Relaxed structures: InGa3Te2Se2

In InGa3Te2Se2, one In atom in 4 was replaced by Al, Si or Cd. All runs used one cell of 32 atoms, in which the atoms and the lattice relaxed.

InGa3Te2Se2 (P3m1), relaxed in r2SCAN+D3(BJ):
{"group": "P3m1", "cell": {"a": 3.988, "c": 16.651}, "sites": [["Ga", "1a", 0, 0, 0.4203], ["Ga", "1b", "1/3", "2/3", 0.0779], ["Ga", "1b", "1/3", "2/3", 0.932], ["In", "1a", 0, 0, 0.5768], ["Se", "1a", 0, 0, 0.1412], ["Se", "1c", "2/3", "1/3", 0.6541], ["Te", "1a", 0, 0, 0.8551], ["Te", "1c", "2/3", "1/3", 0.3427]]}

Al substituting for In in InGa3Te2Se2 (P3m1), 1 in 4, relaxed in r2SCAN+D3(BJ):
{"group": "P3m1", "cell": {"a": 7.944, "c": 16.633}, "sites": [["Al", "1a", 0, 0, 0.5854], ["Ga", "1a", 0, 0, 0.4341], ["Ga", "1c", "2/3", "1/3", 0.078], ["Ga", "1c", "2/3", "1/3", 0.932], ["Ga", "3d", 0.0011, 0.5006, 0.4184], ["Ga", "3d", 0.1668, 0.3336, 0.0778], ["Ga", "3d", 0.1669, 0.3338, 0.9317], ["In", "3d", 0.0068, 0.5034, 0.5745], ["Se", "1a", 0, 0, 0.1412], ["Se", "1b", "1/3", "2/3", 0.657], ["Se", "3d", 0.3201, 0.1601, 0.6485], ["Se", "3d", 0.5001, 0.0002, 0.1417], ["Te", "1a", 0, 0, 0.8546], ["Te", "1b", "1/3", "2/3", 0.34], ["Te", "3d", 0.3252, 0.1626, 0.3459], ["Te", "3d", 0.5003, 0.0005, 0.8541]]}

Al substituting for In in InGa3Te2Se2 (P3m1), 1 in 4, relaxed in PBE+D3(BJ):
{"group": "P3m1", "cell": {"a": 7.972, "c": 16.315}, "sites": [["Al", "1a", 0, 0, 0.5875], ["Ga", "1a", 0, 0, 0.4332], ["Ga", "1c", "2/3", "1/3", 0.0801], ["Ga", "1c", "2/3", "1/3", 0.9304], ["Ga", "3d", 0.0009, 0.5005, 0.4162], ["Ga", "3d", 0.1669, 0.3338, 0.0798], ["Ga", "3d", 0.167, 0.334, 0.93], ["In", "3d", 0.0069, 0.5035, 0.576], ["Se", "1a", 0, 0, 0.1455], ["Se", "1b", "1/3", "2/3", 0.6616], ["Se", "3d", 0.3198, 0.1599, 0.6529], ["Se", "3d", 0.5001, 0.0003, 0.1463], ["Te", "1a", 0, 0, 0.8504], ["Te", "1b", "1/3", "2/3", 0.3351], ["Te", "3d", 0.3241, 0.162, 0.3413], ["Te", "3d", 0.5004, 0.0007, 0.8497]]}

Si substituting for In in InGa3Te2Se2 (P3m1), 1 in 4, relaxed in r2SCAN+D3(BJ):
{"group": "P3m1", "cell": {"a": 7.959, "c": 16.511}, "sites": [["Ga", "1a", 0, 0, 0.4329], ["Ga", "1c", "2/3", "1/3", 0.0783], ["Ga", "1c", "2/3", "1/3", 0.9314], ["Ga", "3d", 0.0079, 0.504, 0.4187], ["Ga", "3d", 0.167, 0.3341, 0.0782], ["Ga", "3d", 0.1671, 0.3341, 0.9308], ["In", "3d", 0.0145, 0.5072, 0.5762], ["Se", "1a", 0, 0, 0.1414], ["Se", "1b", "1/3", "2/3", 0.6643], ["Se", "3d", 0.3045, 0.1523, 0.6472], ["Se", "3d", 0.5004, 0.0008, 0.1424], ["Si", "1a", 0, 0, 0.5833], ["Te", "1a", 0, 0, 0.8536], ["Te", "1b", "1/3", "2/3", 0.335], ["Te", "3d", 0.3261, 0.163, 0.3475], ["Te", "3d", 0.5006, 0.0011, 0.8524]]}

Si substituting for In in InGa3Te2Se2 (P3m1), 1 in 4, relaxed in PBE+D3(BJ):
{"group": "P3m1", "cell": {"a": 7.985, "c": 16.208}, "sites": [["Ga", "1a", 0, 0, 0.4318], ["Ga", "1c", "2/3", "1/3", 0.0804], ["Ga", "1c", "2/3", "1/3", 0.9299], ["Ga", "3d", 0.0075, 0.5037, 0.4165], ["Ga", "3d", 0.1672, 0.3345, 0.0801], ["Ga", "3d", 0.1673, 0.3347, 0.9289], ["In", "3d", 0.0147, 0.5074, 0.5778], ["Se", "1a", 0, 0, 0.1452], ["Se", "1b", "1/3", "2/3", 0.6693], ["Se", "3d", 0.3044, 0.1522, 0.6519], ["Se", "3d", 0.5006, 0.0012, 0.147], ["Si", "1a", 0, 0, 0.5854], ["Te", "1a", 0, 0, 0.8495], ["Te", "1b", "1/3", "2/3", 0.3304], ["Te", "3d", 0.3248, 0.1624, 0.3428], ["Te", "3d", 0.5009, 0.0018, 0.8477]]}

Cd substituting for In in InGa3Te2Se2 (P3m1), 1 in 4, relaxed in r2SCAN+D3(BJ):
{"group": "P3m1", "cell": {"a": 8.009, "c": 16.292}, "sites": [["Cd", "1a", 0, 0, 0.5803], ["Ga", "1a", 0, 0, 0.4227], ["Ga", "1c", "2/3", "1/3", 0.0785], ["Ga", "1c", "2/3", "1/3", 0.9288], ["Ga", "3d", 0.1668, 0.3336, 0.929], ["Ga", "3d", 0.1668, 0.3336, 0.0786], ["Ga", "3d", 0.5018, 0.0036, 0.4196], ["In", "3d", 0.5033, 0.0066, 0.5803], ["Se", "1a", 0, 0, 0.1423], ["Se", "1b", "1/3", "2/3", 0.653], ["Se", "3d", 0.3354, 0.1677, 0.6573], ["Se", "3d", 0.5001, 0.0001, 0.1427], ["Te", "1a", 0, 0, 0.8517], ["Te", "1b", "1/3", "2/3", 0.3439], ["Te", "3d", 0.0001, 0.5, 0.8513], ["Te", "3d", 0.3323, 0.1661, 0.3407]]}

Cd substituting for In in InGa3Te2Se2 (P3m1), 1 in 4, relaxed in PBE+D3(BJ):
{"group": "P3m1", "cell": {"a": 8.031, "c": 16.032}, "sites": [["Cd", "1a", 0, 0, 0.5824], ["Ga", "1a", 0, 0, 0.422], ["Ga", "1c", "2/3", "1/3", 0.0804], ["Ga", "1c", "2/3", "1/3", 0.9272], ["Ga", "3d", 0.1668, 0.3337, 0.9275], ["Ga", "3d", 0.1669, 0.3337, 0.0804], ["Ga", "3d", 0.5021, 0.0042, 0.4176], ["In", "3d", 0.5033, 0.0067, 0.5816], ["Se", "1a", 0, 0, 0.1464], ["Se", "1b", "1/3", "2/3", 0.657], ["Se", "3d", 0.3353, 0.1676, 0.6616], ["Se", "3d", 0.5001, 0.0002, 0.147], ["Te", "1a", 0, 0, 0.8476], ["Te", "1b", "1/3", "2/3", 0.3396], ["Te", "3d", 0.0001, 0.5, 0.8472], ["Te", "3d", 0.3315, 0.1658, 0.3361]]}
